MgGeO3 (C2/m)

The starting structure is that of Ga2O3 (C2/m), with Ga replaced by equal parts of Mg and Ge in one ordered arrangement.

Structure relaxed by PBEsol in the program VASP. Also run on that structure: the hybrid HSE06@PBE (GPAW). Relaxed separately: the machine-learned potential MACE-MPA-0.

Property | Method and value
Band gap (eV) | PBEsol gives 2.64, HSE06@PBE gives 4.45
Formation energy (eV/atom) | PBEsol gives −2.155, MACE-MPA-0 gives −2.183
Volume per atom (Å³) | PBEsol gives 10.14, MACE-MPA-0 gives 10.48
Mean static permittivity | PBEsol gives 13.7
Bulk modulus (GPa) | PBEsol gives 145
Harmonic-mean electron mass (m_e) | PBEsol gives 0.312

In PBEsol the valence edge is mainly O p; the conduction edge is mainly Ge s and O s. The force field rigid-ion Morse has no result, as it relaxes the parent to another structure.

A sample of this composition has been made, with a cell that fits Pbca (Hunt et al., 2020).

At 0 K, PBEsol finds no imaginary vibration at the zone centre, though MACE-MPA-0 finds it unstable against strain.

The crystal is monoclinic (C2/m). Its primitive cell in fractional coordinates:
a, b, c = 2.949, 5.715, 6.456 Å; α, β, γ = 104.75°, 90°, 104.95°
O 0.493 0.986 0.2213
O 0.507 0.014 0.7787
O 0.163 0.3261 0.5289
O 0.837 0.6739 0.4711
O 0.7985 0.597 0.8465
O 0.2015 0.403 0.1535
Mg 0.1218 0.2437 0.8262
Mg 0.8782 0.7563 0.1738
Ge 0.6551 0.3102 0.3247
Ge 0.3449 0.6898 0.6753

Computing times, on virtual CPUs of a shared server
Method | k-points | One run
PBEsol (VASP) | 8×8×4 | not given
HSE06@PBE (GPAW) | 5×5×2 | 13 min on 2 CPUs
MACE-MPA-0 | n/a | under 1 s on 1 CPU
One run is the wall time to compute the 10-atom cell from scratch, at fixed geometry with those k-points, plus any analysis of its bands, orbitals and charges, which differs between methods.